Relaxed structures from a DFT study of Sn on Si's site in Si2ON2 (Cmc21)

They can include metastable forms and reference structures, such as a clean host or a free molecule. Learned potentials proposed many of the starting structures, and made any amorphous part.

A periodic cell (N32O16Si31Sn, charge -3, atomic moments summing to 0.5 μB), relaxed in r2SCAN:
80
Lattice="8.8846 -5.5009 0 -8.8846 -5.5009 0 0 -5.5009 -9.712" pbc="T T T"
Si -2.925 -12.993 -9.698
Si -1.626 -10.222 -9.692
O 4.482 -12.437 -9.624
Si 7.436 -10.259 -9.555
O -4.494 -12.598 -9.508
O -0.041 -9.903 -9.468
N -7.081 -11.673 -8.998
N 1.972 -11.664 -8.995
N -2.577 -8.996 -8.96
N 6.324 -8.987 -8.951
N -6.081 -8.884 -8.954
N 2.447 -8.902 -9.009
N -1.961 -6.312 -8.955
N -1.982 -11.738 -8.947
O 8.387 -10.252 -8.023
Si -1.556 -11.864 -7.288
Si 1.605 -11.821 -7.323
Si -5.908 -9.062 -7.309
Si 5.982 -9.117 -7.269
Si 2.825 -9.013 -7.339
Si 1.522 -6.263 -7.346
Si -1.364 -6.15 -7.339
Si -2.805 -9.041 -7.247
O 0.03 -12.169 -7.085
O 4.384 -9.326 -7.08
O -4.361 -9.37 -6.869
O 0.066 -6.777 -6.772
N 2.541 -13.042 -6.56
N -6.87 -10.286 -6.552
N 1.922 -10.285 -6.584
N 2.532 -7.5 -6.593
N -2.452 -13.109 -6.513
N -1.898 -10.345 -6.535
N -2.372 -7.56 -6.533
N 6.644 -10.424 -6.388
Si -1.547 -10.183 -4.854
Si 1.603 -10.154 -4.896
Si -5.992 -7.421 -4.897
Si -2.82 -7.436 -4.898
Si 2.894 -7.38 -4.934
Si 1.565 -4.66 -4.916
Si 6.046 -7.434 -4.85
Si -1.63 -4.715 -4.842
O -0.03 -4.387 -4.713
O 0.028 -9.849 -4.616
O -4.412 -7.144 -4.634
O 4.472 -7.072 -4.648
N 1.961 -11.684 -4.186
N 2.552 -8.896 -4.199
N -1.935 -11.689 -4.1
N -6.435 -8.908 -4.124
N -2.468 -8.948 -4.093
N 6.419 -8.929 -4.072
N 1.967 -6.157 -4.132
N -1.952 -6.208 -4.049
Si 2.889 -9.064 -2.507
Si -7.315 -6.284 -2.497
Si 1.592 -6.318 -2.461
Si 2.835 -3.535 -2.452
Si -2.872 -9.13 -2.415
Si -1.578 -6.379 -2.4
Si 7.301 -6.328 -2.405
Si -2.846 -3.601 -2.42
O 0.001 -12.167 -2.28
O -4.479 -9.37 -2.244
O 4.46 -9.398 -2.233
O 0.017 -6.653 -2.208
N 1.923 -10.272 -1.904
N -2.495 -7.616 -1.652
N 6.441 -7.629 -1.667
N -6.413 -7.531 -1.715
N 2.545 -7.543 -1.73
N -1.966 -4.868 -1.655
N 1.91 -4.792 -1.706
N -2.043 -10.385 -1.637
Sn 0.926 -9.668 -0.132
Si 2.937 -7.405 -0.03
Si 1.551 -4.662 -0.025
Si -2.876 -1.957 -0.008
Si 2.769 -1.827 -0.017

A periodic cell (N64O32Si63Sn, charge -3, atomic moments summing to 0.5 μB), relaxed in r2SCAN:
160
Lattice="-8.8846 0 9.712 8.8846 0 9.712 -8.8846 11.0019 0" pbc="T T T"
N -6.376 7.59 0.739
O -0.51 0.72 1.672
Si -2.895 1.89 2.442
Si -1.565 4.649 2.424
Si -6.019 7.475 2.414
Si -7.368 10.21 2.393
Si -10.278 10.356 2.37
O -4.454 7.081 2.68
O -8.844 9.703 2.929
N 1.99 0.695 3.188
N -2.467 3.409 3.196
N -6.952 6.224 3.173
N -6.339 8.978 3.166
N -2.246 0.589 3.337
Si 1.54 0.836 4.821
Si -5.992 3.606 4.828
Si -7.318 6.346 4.848
Si -11.722 9.095 4.809
Si -6.027 9.105 4.835
Si -1.642 0.802 4.881
Si -2.848 3.571 4.86
Si -1.568 6.323 4.852
Si -2.878 9.076 4.874
O -0.046 1.129 5.042
O -4.418 3.945 5.066
O -8.892 6.637 5.116
O -4.449 9.397 5.134
N -6.331 2.092 5.549
N 2.436 2.086 5.622
N -6.921 4.839 5.601
N -1.926 4.816 5.616
N -2.507 7.55 5.605
N -6.405 7.592 5.602
N -6.954 10.339 5.614
N -2.479 2.093 5.659
N -10.846 10.309 5.674
Si -6.001 1.923 7.248
Si -2.858 1.927 7.311
Si 2.834 1.94 7.281
Si -7.292 4.669 7.28
Si -1.563 4.666 7.288
Si 1.579 4.704 7.283
Si -11.763 7.425 7.286
Si -6.036 7.432 7.272
Si -2.885 7.402 7.28
Si -10.479 10.162 7.322
Si -7.335 10.188 7.275
Si -1.6 10.174 7.317
O -4.425 1.621 7.522
O 4.403 1.633 7.512
O -8.876 4.359 7.499
O 0.012 4.366 7.526
O -4.466 7.079 7.505
O -8.899 9.851 7.565
N -6.968 0.709 7.833
N 1.902 0.7 8.041
N -6.325 3.458 8.019
N 2.482 3.454 8.04
N -10.847 6.172 8.047
N -6.964 6.196 8.031
N -1.958 6.162 8.042
N 1.94 6.211 8.032
N -6.418 8.939 8.027
N -2.526 8.894 8.03
N 6.846 0.628 8.072
N -1.961 0.672 8.077
N -2.443 3.416 8.068
N -11.396 8.919 8.074
Sn -7.955 1.335 9.618
Si -1.617 0.825 9.748
Si 1.534 0.841 9.713
Si 6.004 3.524 9.724
Si -5.917 3.597 9.719
Si -2.842 3.603 9.728
Si 2.856 3.601 9.709
Si -10.486 6.311 9.722
Si -7.328 6.314 9.71
Si -1.576 6.323 9.717
Si 1.574 6.37 9.708
Si -2.918 9.028 9.709
Si -11.813 9.076 9.735
Si -6.062 9.075 9.702
Si -14.994 9.177 9.726
Si 7.424 0.736 9.865
O 4.428 3.917 9.944
O -4.368 4.109 9.87
O -0.006 6.681 9.936
O -4.497 9.353 9.924
O -0.04 1.152 9.988
O -8.907 6.629 9.958
O -13.374 9.42 9.956
N 6.325 2.027 10.468
N -6.057 2.124 10.502
N -2.544 2.075 10.5
N 2.445 2.096 10.456
N -10.852 4.8 10.472
N -6.906 4.829 10.461
N -1.867 4.798 10.478
N 1.927 4.847 10.457
N -2.553 7.508 10.454
N -11.406 7.562 10.479
N -6.429 7.573 10.462
N -2.039 10.209 10.469
N -15.965 10.323 10.456
N -10.866 10.313 10.494
N -6.973 10.33 10.457
Si -5.939 1.925 12.147
Si 2.824 1.959 12.129
Si -7.283 4.666 12.13
Si 1.568 4.719 12.133
Si -6 7.428 12.124
Si -7.321 10.182 12.139
Si -2.861 1.925 12.191
Si -1.563 4.688 12.162
Si -11.769 7.409 12.153
Si -2.84 7.478 12.154
Si -10.464 10.164 12.159
O 4.386 1.691 12.364
O -8.867 4.379 12.374
O 0.009 4.369 12.413
O -4.43 7.122 12.382
O -8.89 9.818 12.375
O -4.391 1.596 12.587
N -1.901 0.682 12.908
N 1.906 0.705 12.875
N -6.372 3.444 12.917
N -2.475 3.441 12.92
N 2.484 3.478 12.876
N -10.831 6.168 12.894
N -6.927 6.19 12.887
N -1.953 6.186 12.906
N -11.395 8.923 12.909
N -6.375 8.942 12.866
N -2.426 8.952 12.884
Si -5.997 9.083 14.541
Si -1.56 0.82 14.598
Si 1.587 0.837 14.573
Si -6.026 3.579 14.578
Si -2.872 3.567 14.594
Si -7.299 6.341 14.557
Si -1.585 6.335 14.577
O 0.012 1.168 14.827
O -4.448 3.886 14.842
O -8.879 6.66 14.795
O -4.427 9.391 14.789
N -2.497 2.059 15.341
N -6.935 4.839 15.326
N -1.957 4.821 15.337
N -6.377 7.578 15.311
N -2.497 7.577 15.334
N -10.83 10.308 15.326
N -6.961 10.294 15.254
Si -2.878 1.88 17.029
Si -1.578 4.656 17.009
Si -6.022 7.465 16.997
Si -7.332 10.199 16.955
O -4.452 7.103 17.235
O -8.905 9.808 17.17
N -6.4 8.963 17.735
N -2.502 3.416 17.757

A periodic cell (N32O16Si31Sn), relaxed in HSE06:
80
Lattice="8.8846 -5.5009 0 -8.8846 -5.5009 0 0 -5.5009 -9.712" pbc="T T T"
Si -2.961 -12.89 -9.709
Si -1.568 -10.182 -9.697
Si 7.146 -10.107 -9.671
Si -2.82 -7.407 -9.706
O -4.524 -12.48 -9.528
O 4.515 -12.463 -9.54
O 0.012 -9.881 -9.452
O -0.288 -14.992 -9.316
N 1.957 -11.714 -8.971
N 2.56 -9.004 -8.975
N 6.12 -8.93 -8.951
N -1.981 -11.686 -8.945
N 6.983 -11.665 -8.941
N -6.143 -8.861 -8.913
N -2.485 -8.922 -8.94
N 1.803 -6.376 -8.928
Si 1.578 -11.869 -7.298
Si -1.56 -11.843 -7.283
Si -2.821 -9.077 -7.256
Si 2.853 -9.112 -7.282
Si 1.556 -6.372 -7.256
Si -1.571 -6.298 -7.258
Si -5.918 -9.081 -7.249
Si 5.941 -9.063 -7.25
O 0.006 -12.215 -7.075
O -4.37 -9.432 -6.923
O 4.399 -9.417 -6.907
O -0.015 -6.606 -6.923
N -6.902 -10.336 -6.565
N 1.905 -10.345 -6.555
N -2.509 -13.059 -6.519
N 2.534 -13.082 -6.532
N -1.873 -10.316 -6.525
N 6.907 -10.295 -6.525
N -2.487 -7.556 -6.519
N 2.494 -7.598 -6.534
Si 1.588 -10.191 -4.873
Si -5.998 -7.452 -4.87
Si 2.9 -7.433 -4.881
Si -1.569 -4.662 -4.86
Si 1.583 -4.697 -4.886
Si -1.536 -10.161 -4.845
Si -2.861 -7.414 -4.846
Si 6.033 -7.404 -4.842
O 0.013 -4.367 -4.651
O 0.031 -9.835 -4.58
O -4.435 -7.118 -4.59
O 4.46 -7.079 -4.607
N 1.919 -11.736 -4.17
N 2.566 -8.955 -4.165
N -1.93 -11.663 -4.086
N -6.381 -8.963 -4.123
N -2.467 -8.92 -4.093
N 6.426 -8.909 -4.089
N -1.955 -6.162 -4.089
N 1.951 -6.208 -4.12
Si 2.927 -9.083 -2.501
Si -7.313 -6.374 -2.506
Si -2.882 -9.07 -2.431
Si 1.573 -6.365 -2.445
Si -1.573 -6.338 -2.418
Si 7.317 -6.311 -2.412
Si -2.825 -3.574 -2.42
Si 2.859 -3.612 -2.449
O 0.005 -12.121 -2.17
O -4.451 -9.406 -2.211
O 4.485 -9.388 -2.192
O 0 -6.689 -2.204
N 1.958 -10.338 -1.9
N -6.427 -7.612 -1.697
N -2.52 -7.566 -1.659
N 2.509 -7.607 -1.68
N 6.442 -7.58 -1.658
N 1.944 -4.858 -1.686
N -1.923 -4.826 -1.659
N -1.987 -10.319 -1.649
Si 2.964 -7.381 -0.017
Si 1.583 -4.71 -0.008
Sn -7.413 -4.606 -0.027
Si 2.826 -1.975 -0.017

A periodic cell (N32O16Si31Sn, charge -1, net moment 1 μB), relaxed in HSE06:
80
Lattice="8.8846 -5.5009 0 -8.8846 -5.5009 0 0 -5.5009 -9.712" pbc="T T T"
Si -3.013 -12.867 -9.692
Si -1.554 -10.178 -9.681
Si -2.833 -7.411 -9.699
O 4.486 -12.534 -9.599
O -4.563 -12.428 -9.537
Si 7.137 -10.077 -9.546
O 0.031 -9.907 -9.451
N 2.675 -14.421 -8.963
N 1.969 -11.733 -8.995
N 2.559 -8.992 -9
N 1.745 -6.329 -8.99
N -2 -11.678 -8.934
N 6.881 -11.659 -8.9
N -2.462 -8.917 -8.927
N 6.017 -8.908 -8.942
O -0.425 -15.063 -8.78
Si 1.591 -11.886 -7.324
Si -1.557 -11.834 -7.278
Si -5.949 -9.118 -7.32
Si 2.831 -9.092 -7.306
Si 1.516 -6.347 -7.327
Si -2.83 -9.077 -7.25
Si 5.914 -9.037 -7.229
Si -1.603 -6.282 -7.243
O 0.011 -12.191 -7.086
O -4.385 -9.44 -6.977
O 4.371 -9.362 -6.876
O -0.047 -6.589 -6.927
N 2.537 -13.113 -6.568
N -6.893 -10.358 -6.575
N 1.917 -10.358 -6.586
N 2.443 -7.587 -6.567
N -2.494 -13.041 -6.498
N -1.879 -10.31 -6.504
N 6.829 -10.301 -6.485
N -2.49 -7.563 -6.496
Si 1.617 -10.219 -4.898
Si -5.997 -7.499 -4.907
Si 2.892 -7.447 -4.92
Si 1.591 -4.73 -4.911
Si -1.572 -4.65 -4.854
Si -1.517 -10.142 -4.828
Si -2.857 -7.413 -4.827
Si 6.046 -7.37 -4.822
O 0.02 -4.394 -4.673
O 0.061 -9.845 -4.593
O -4.439 -7.157 -4.593
O 4.458 -7.077 -4.642
N 1.916 -11.781 -4.228
N 2.601 -8.978 -4.201
N -6.363 -9.006 -4.141
N -2.418 -8.896 -4.052
N 6.492 -8.861 -4.074
N 1.94 -6.239 -4.135
N -1.98 -6.14 -4.069
N -1.941 -11.62 -4.04
Si 2.994 -9.115 -2.531
Si -7.222 -6.385 -2.539
Si 1.573 -6.403 -2.462
Si 2.88 -3.651 -2.463
Si -2.852 -9.064 -2.389
Si -1.581 -6.325 -2.405
Si 7.377 -6.251 -2.368
Si -2.742 -3.521 -2.409
O 0.073 -12.038 -2.212
O -4.422 -9.444 -2.229
O 4.571 -9.261 -2.22
O -0.011 -6.697 -2.214
N 2.254 -10.465 -1.915
N -6.427 -7.672 -1.718
N 2.49 -7.652 -1.715
N 1.961 -4.897 -1.703
N -1.924 -10.266 -1.565
N -2.542 -7.538 -1.638
N 6.539 -7.547 -1.624
N -1.891 -4.806 -1.647
Sn 1.216 -10.016 -0.167
Si 2.93 -7.453 -0.043
Si 1.607 -4.724 -0.025
Si 2.779 -1.929 -0.034

A periodic cell (N32O16Si31Sn, charge -2), relaxed in HSE06:
80
Lattice="8.8846 -5.5009 0 -8.8846 -5.5009 0 0 -5.5009 -9.712" pbc="T T T"
Si -2.926 -12.929 -9.698
Si -1.595 -10.178 -9.7
O 4.43 -12.569 -9.571
O -4.498 -12.566 -9.506
Si 7.406 -10.166 -9.547
O -0.011 -9.874 -9.487
N 1.937 -11.686 -8.997
N 6.886 -11.732 -8.985
N -2.522 -8.944 -8.966
N 2.496 -8.949 -9.008
N 1.81 -6.266 -8.978
N -2.552 -14.415 -8.94
N 2.537 -14.384 -8.949
N -1.984 -11.682 -8.948
O 8.405 -10.244 -8.11
Si -1.394 -6.117 -7.356
Si -1.579 -11.815 -7.282
Si 1.58 -11.839 -7.319
Si -5.978 -9.084 -7.318
Si 2.848 -9.057 -7.331
Si 5.992 -9.068 -7.253
Si -2.822 -9.003 -7.268
Si 1.534 -6.333 -7.312
O 0 -12.145 -7.084
O 4.408 -9.341 -7.066
O -4.4 -9.351 -7.019
O 0.035 -6.766 -6.822
N 2.502 -13.077 -6.562
N 1.941 -10.319 -6.579
N 2.523 -7.554 -6.572
N -2.409 -7.514 -6.552
N -2.482 -13.053 -6.504
N -6.872 -10.342 -6.548
N -1.925 -10.3 -6.526
N 6.692 -10.365 -6.396
Si 1.607 -10.183 -4.896
Si -1.544 -10.143 -4.853
Si -5.992 -7.455 -4.907
Si -2.826 -7.401 -4.906
Si 2.897 -7.417 -4.914
Si 1.57 -4.694 -4.905
Si 6.043 -7.389 -4.834
Si -1.613 -4.676 -4.838
O -4.423 -7.143 -4.651
O -0.011 -4.384 -4.688
O 0.039 -9.848 -4.627
O 4.462 -7.071 -4.623
N 1.941 -11.729 -4.202
N 2.566 -8.937 -4.186
N -1.939 -11.639 -4.077
N -6.398 -8.952 -4.134
N -2.446 -8.899 -4.086
N 6.444 -8.882 -4.069
N -1.972 -6.166 -4.055
N 1.95 -6.199 -4.129
Si 2.912 -9.096 -2.503
Si 1.568 -6.351 -2.462
Si -7.279 -6.343 -2.519
Si 2.87 -3.592 -2.463
Si -2.848 -9.088 -2.41
Si -1.59 -6.336 -2.407
Si 7.325 -6.278 -2.39
Si -2.824 -3.551 -2.42
O 0.022 -12.12 -2.228
O -4.439 -9.404 -2.24
O 4.488 -9.34 -2.216
O -0.008 -6.654 -2.196
N 2.044 -10.368 -1.888
N -6.407 -7.598 -1.718
N -2.513 -7.568 -1.65
N 2.467 -7.606 -1.711
N 6.437 -7.566 -1.668
N -1.945 -4.822 -1.66
N 1.943 -4.839 -1.707
N -1.963 -10.31 -1.608
Sn 1.031 -9.981 -0.106
Si 2.87 -7.432 -0.034
Si 1.566 -4.68 -0.033
Si -2.886 -1.93 -0.012
Si 2.8 -1.896 -0.028

A periodic cell (N32O16Si31Sn, charge -3, net moment 1 μB), relaxed in HSE06:
80
Lattice="8.8846 -5.5009 0 -8.8846 -5.5009 0 0 -5.5009 -9.712" pbc="T T T"
Si -1.586 -10.249 -9.683
Si -2.834 -7.485 -9.701
O 4.513 -12.513 -9.585
Si 7.323 -10.21 -9.56
O -4.525 -12.449 -9.544
O -0.005 -9.918 -9.46
N 6.126 -8.996 -9.089
N 2.715 -14.373 -8.955
N -1.96 -11.77 -8.953
N -7.124 -11.652 -8.996
N 2.043 -11.632 -8.997
N 2.492 -8.868 -9.013
N -2.53 -9.019 -8.949
N -1.942 -6.302 -8.938
O 7.874 -9.926 -7.865
Si -1.503 -11.904 -7.297
Si 1.677 -11.791 -7.328
Si 6.198 -9.214 -7.336
Si -5.924 -9.06 -7.319
Si 2.944 -8.99 -7.348
Si 1.53 -6.264 -7.342
Si -1.526 -6.157 -7.267
Si -2.808 -9.103 -7.247
O 0.098 -12.104 -7.119
O 4.504 -9.191 -7.103
O -4.376 -9.414 -6.928
O 0.008 -6.6 -6.861
N 2.575 -13.037 -6.559
N -6.902 -10.27 -6.561
N 2.033 -10.27 -6.586
N 2.494 -7.502 -6.584
N -2.295 -13.198 -6.511
N -1.915 -10.405 -6.531
N -2.364 -7.633 -6.518
N -2.473 -5.079 -6.24
Si -1.533 -10.219 -4.86
Si 1.642 -10.139 -4.915
Si -2.811 -7.469 -4.88
Si 6.084 -7.483 -4.885
Si -5.98 -7.424 -4.894
Si 2.914 -7.369 -4.938
Si 1.53 -4.655 -4.918
Si -1.68 -4.769 -4.807
O 0.05 -9.872 -4.678
O 4.506 -7.084 -4.727
O -0.071 -4.418 -4.736
O -4.401 -7.197 -4.605
N 1.995 -11.664 -4.188
N 2.563 -8.876 -4.184
N -1.919 -11.725 -4.103
N -2.448 -8.984 -4.09
N -6.476 -8.896 -4.125
N 1.985 -6.142 -4.129
N 6.413 -8.952 -4.04
N -1.923 -6.268 -4.015
Si 2.894 -9.052 -2.496
Si -7.31 -6.273 -2.512
Si 1.609 -6.306 -2.453
Si 2.832 -3.524 -2.458
Si -2.874 -9.139 -2.418
Si -1.555 -6.4 -2.377
Si 7.309 -6.344 -2.411
Si -2.844 -3.616 -2.394
O 0.012 -12.154 -2.278
O -4.483 -9.374 -2.276
O 4.458 -9.403 -2.198
O 0.042 -6.66 -2.179
N 1.894 -10.252 -1.905
N -2.512 -7.616 -1.667
N -6.414 -7.516 -1.719
N 2.572 -7.526 -1.724
N 1.919 -4.778 -1.702
N -2.029 -10.394 -1.642
N 6.466 -7.643 -1.649
N -1.951 -4.885 -1.641
Sn 0.895 -9.678 -0.157
Si -2.989 -7.462 -0.014
Si 2.953 -7.407 -0.025
Si 1.593 -4.638 -0.015
Si 2.76 -1.786 -0.02

A periodic cell (N32O16Si31Sn, charge -4), relaxed in HSE06:
80
Lattice="8.8846 -5.5009 0 -8.8846 -5.5009 0 0 -5.5009 -9.712" pbc="T T T"
Si -1.562 -10.268 -9.682
Si -2.823 -7.503 -9.691
Si 2.786 -7.3 -9.705
O -4.482 -12.481 -9.567
O 4.513 -12.598 -9.513
Si 7.39 -10.234 -9.546
O 0.02 -9.932 -9.469
N 6.147 -9.028 -9.081
N 2.567 -14.368 -8.97
N 2.08 -11.616 -8.982
N -2.499 -9.038 -8.95
N 2.552 -8.906 -9.008
N 1.792 -6.234 -8.973
N -1.942 -11.784 -8.95
N -1.918 -6.323 -8.937
O 7.873 -9.95 -7.809
Si -5.99 -9.074 -7.357
Si 1.534 -6.283 -7.364
Si -1.502 -11.914 -7.294
Si 1.691 -11.784 -7.322
Si 6.219 -9.243 -7.334
Si -2.831 -9.119 -7.259
Si 2.963 -8.993 -7.334
Si -1.512 -6.168 -7.26
O 0.104 -12.071 -7.119
O 4.525 -9.182 -7.079
O -4.414 -9.408 -7.01
O 0.011 -6.626 -6.842
N -6.915 -10.284 -6.555
N 2.056 -10.276 -6.562
N 2.496 -7.518 -6.563
N -2.268 -13.223 -6.507
N 2.548 -13.049 -6.545
N -1.95 -10.425 -6.527
N -2.379 -7.656 -6.521
N -2.494 -5.114 -6.228
Si -1.54 -10.232 -4.864
Si 1.647 -10.134 -4.893
Si -2.832 -7.485 -4.887
Si 6.099 -7.504 -4.888
Si -6.012 -7.415 -4.878
Si 2.931 -7.37 -4.936
Si 1.53 -4.659 -4.921
Si -1.69 -4.794 -4.804
O 0.043 -9.868 -4.701
O 4.528 -7.092 -4.735
O -0.08 -4.449 -4.728
O -4.421 -7.216 -4.611
N 2.571 -8.868 -4.173
N -1.899 -11.748 -4.112
N 1.996 -11.644 -4.136
N -2.461 -9.001 -4.097
N -6.505 -8.884 -4.114
N 2.031 -6.124 -4.134
N 6.407 -8.974 -4.033
N -1.949 -6.288 -4.013
Si 2.888 -9.041 -2.481
Si 1.665 -6.275 -2.465
Si 2.826 -3.483 -2.452
Si -2.868 -9.156 -2.418
Si -1.533 -6.41 -2.387
Si 7.296 -6.362 -2.411
Si -7.331 -6.216 -2.436
Si -2.859 -3.644 -2.387
O -0.003 -12.166 -2.257
O -4.485 -9.326 -2.287
O 0.078 -6.583 -2.281
O 4.444 -9.465 -2.194
N 1.79 -10.152 -1.884
N 2.689 -7.462 -1.763
N -2.068 -10.431 -1.657
N 6.442 -7.663 -1.651
N -2.458 -7.642 -1.665
N -6.405 -7.482 -1.704
N 1.944 -4.755 -1.696
N -1.945 -4.903 -1.638
Sn 0.627 -9.082 -0.4
Si -2.952 -7.496 -0.013
Si 2.936 -7.423 -0.02
Si 1.628 -4.638 -0.008

A periodic cell (N32O16Si31Sn, charge +1, net moment 1 μB), relaxed in HSE06:
80
Lattice="8.8846 -5.5009 0 -8.8846 -5.5009 0 0 -5.5009 -9.712" pbc="T T T"
Si -1.567 -10.172 -9.703
O -4.523 -12.582 -9.493
O 4.507 -12.454 -9.536
O 0.002 -9.881 -9.451
O -0.326 -14.98 -9.289
N 1.95 -11.715 -8.976
N 2.523 -9.003 -8.984
N -2.649 -14.398 -8.929
N -1.985 -11.688 -8.94
N 6.967 -11.684 -8.941
N -6.148 -8.851 -8.906
N -2.503 -8.934 -8.943
N 1.814 -6.358 -8.926
Si 1.586 -11.869 -7.3
Si -1.55 -11.826 -7.27
Si -2.833 -9.079 -7.255
Si 2.839 -9.116 -7.302
Si -1.561 -6.321 -7.254
Si -5.922 -9.075 -7.241
Si 5.972 -9.067 -7.168
Si 1.568 -6.37 -7.249
O 0.009 -12.209 -7.08
O 4.421 -9.44 -7.054
O -4.377 -9.436 -6.922
O -0.007 -6.621 -6.938
N -6.904 -10.333 -6.564
N 1.922 -10.348 -6.55
N -2.498 -13.053 -6.513
N 2.535 -13.077 -6.525
N -1.876 -10.31 -6.524
N 6.932 -10.307 -6.515
N -2.492 -7.557 -6.519
N 2.513 -7.604 -6.544
Si 1.59 -10.189 -4.871
Si -5.995 -7.446 -4.864
Si 2.9 -7.432 -4.883
Si 1.595 -4.695 -4.883
Si -1.531 -10.157 -4.845
Si -2.866 -7.415 -4.846
Si 6.032 -7.399 -4.83
Si -1.544 -4.661 -4.84
O 0.033 -9.828 -4.584
O -4.433 -7.103 -4.584
O 4.462 -7.079 -4.614
O 0.028 -4.354 -4.637
N 1.913 -11.734 -4.168
N 2.573 -8.954 -4.169
N -1.925 -11.663 -4.09
N -6.364 -8.963 -4.122
N -2.472 -8.923 -4.093
N 6.42 -8.914 -4.094
N -1.942 -6.169 -4.1
N 1.949 -6.211 -4.123
Si 2.921 -9.082 -2.503
Si -7.324 -6.369 -2.508
Si -2.895 -9.07 -2.442
Si 1.577 -6.365 -2.449
Si -1.557 -6.336 -2.434
Si 7.312 -6.336 -2.423
Si -2.84 -3.592 -2.426
Si 2.854 -3.61 -2.447
O -0.004 -12.124 -2.158
O -4.455 -9.397 -2.173
O 4.476 -9.412 -2.188
O 0.004 -6.697 -2.196
N 1.932 -10.326 -1.9
N -2.005 -10.334 -1.661
N -6.432 -7.604 -1.7
N -2.515 -7.563 -1.671
N 2.512 -7.605 -1.683
N 6.428 -7.594 -1.663
N 1.936 -4.856 -1.69
N -1.929 -4.836 -1.659
Sn 1.466 -10.076 -0.015
Si 2.957 -7.376 -0.021
Si -2.961 -7.318 -0.044
Si 1.567 -4.719 -0.016
Si 7.188 -4.689 -0.004
Si 2.793 -1.987 -0.023
Si -2.844 -1.928 -0.002

A periodic cell (N32O16Si31Sn, charge +2), relaxed in HSE06:
80
Lattice="8.8846 -5.5009 0 -8.8846 -5.5009 0 0 -5.5009 -9.712" pbc="T T T"
O 4.442 -12.441 -9.689
Si 7.141 -10.089 -9.681
Si 2.881 -7.321 -9.69
Si 1.503 -10.08 -9.612
O -0.05 -9.757 -9.605
O -4.462 -12.444 -9.53
O -0.305 -14.965 -9.22
N -1.935 -11.66 -8.972
N 6.894 -11.628 -8.961
N -2.559 -8.891 -8.959
N 6.13 -8.91 -8.969
N 1.937 -11.627 -8.943
N 2.436 -8.823 -8.912
N -6.761 -11.454 -8.814
N -6.056 -10.081 -8.78
Si 1.608 -11.939 -7.278
Si -1.533 -11.822 -7.301
Si -2.818 -9.07 -7.257
Si 5.951 -9.032 -7.263
Si -1.604 -6.283 -7.295
Si -5.908 -9.368 -7.173
Si 2.839 -9.096 -7.241
Si 1.533 -6.342 -7.208
O 0.028 -12.241 -7.103
O -0.034 -6.665 -7.14
O 4.4 -9.386 -6.955
O -4.337 -9.479 -6.842
N 1.962 -10.411 -6.551
N -1.811 -10.283 -6.559
N -6.367 -7.757 -6.624
N -2.518 -13.017 -6.545
N 6.931 -10.27 -6.542
N 2.427 -7.611 -6.496
N -2.501 -7.537 -6.542
N 1.948 -4.933 -6.352
Si 1.611 -10.254 -4.879
Si -1.497 -10.148 -4.87
Si -6.016 -7.565 -4.913
Si -2.879 -7.424 -4.875
Si 2.894 -7.444 -4.872
Si 6.014 -7.358 -4.871
Si -1.614 -4.644 -4.862
Si 1.52 -4.748 -4.739
O 0.073 -9.854 -4.574
O -4.468 -7.216 -4.631
O 4.435 -7.024 -4.611
O -0.038 -4.405 -4.516
N 1.929 -11.82 -4.202
N 2.605 -8.994 -4.195
N -1.926 -11.638 -4.109
N -2.42 -8.904 -4.113
N 6.381 -8.875 -4.124
N -2.031 -6.141 -4.106
N -6.407 -9.026 -4.017
N 1.899 -6.288 -4.03
Si 2.957 -9.165 -2.564
Si -2.809 -9.059 -2.455
Si -7.314 -6.456 -2.527
Si -2.833 -3.507 -2.455
Si 1.433 -6.469 -2.439
Si -1.688 -6.283 -2.44
Si 7.349 -6.292 -2.444
Si 2.962 -3.642 -2.38
O 0.014 -12.188 -2.196
O -4.368 -9.459 -2.182
O 4.48 -9.268 -2.158
O -0.106 -6.585 -2.126
N 1.985 -10.405 -1.958
N -1.878 -10.277 -1.67
N -2.536 -7.552 -1.675
N 6.437 -7.527 -1.685
N -2.011 -4.786 -1.681
N 2.296 -7.758 -1.572
N -6.438 -7.667 -1.63
N 2.242 -5.107 -1.486
Si 2.993 -6.578 -0.465
Sn 1.385 -9.531 -0.316
Si -2.918 -7.372 -0.006
Si -1.643 -4.641 -0.019
Si -2.843 -1.88 -0.035
